Relaxed structures: Ni4SiGe3

Hydrostatic pressure was applied to Ni4SiGe3. The atoms and the lattice relaxed at each pressure.

Ni4SiGe3 (Pm), at 1.5 GPa, relaxed in PBEsol (GPAW):
{"group": "Pm", "cell": {"a": 5.236, "b": 3.431, "c": 5.653, "beta": 90.04}, "sites": [["Ge", "1a", 0.1848, 0, 0.4132], ["Ge", "1a", 0.6851, 0, 0.0913], ["Ge", "1b", 0.3116, 0.5, 0.9076], ["Ni", "1a", 0.0009, 0, 0.8054], ["Ni", "1a", 0.5177, 0, 0.6843], ["Ni", "1b", 0.4962, 0.5, 0.3182], ["Ni", "1b", 0.9898, 0.5, 0.1918], ["Si", "1b", 0.814, 0.5, 0.5881]]}

Ni4SiGe3 (Pm), at 3 GPa, relaxed in PBEsol (GPAW):
{"group": "Pm", "cell": {"a": 5.223, "b": 3.424, "c": 5.629, "beta": 90.05}, "sites": [["Ge", "1a", 0.1842, 0, 0.4129], ["Ge", "1a", 0.6846, 0, 0.0917], ["Ge", "1b", 0.3122, 0.5, 0.9073], ["Ni", "1a", 0.0014, 0, 0.8061], ["Ni", "1a", 0.518, 0, 0.6839], ["Ni", "1b", 0.4957, 0.5, 0.3186], ["Ni", "1b", 0.9894, 0.5, 0.1911], ["Si", "1b", 0.8146, 0.5, 0.5884]]}

Ni4SiGe3 (Pm), at 6 GPa, relaxed in PBEsol (GPAW):
{"group": "Pm", "cell": {"a": 5.198, "b": 3.411, "c": 5.585, "beta": 90.07}, "sites": [["Ge", "1a", 0.1832, 0, 0.4122], ["Ge", "1a", 0.6835, 0, 0.0924], ["Ge", "1b", 0.3132, 0.5, 0.9066], ["Ni", "1a", 0.0022, 0, 0.8073], ["Ni", "1a", 0.5187, 0, 0.6831], ["Ni", "1b", 0.4948, 0.5, 0.3194], ["Ni", "1b", 0.9888, 0.5, 0.1899], ["Si", "1b", 0.8157, 0.5, 0.589]]}
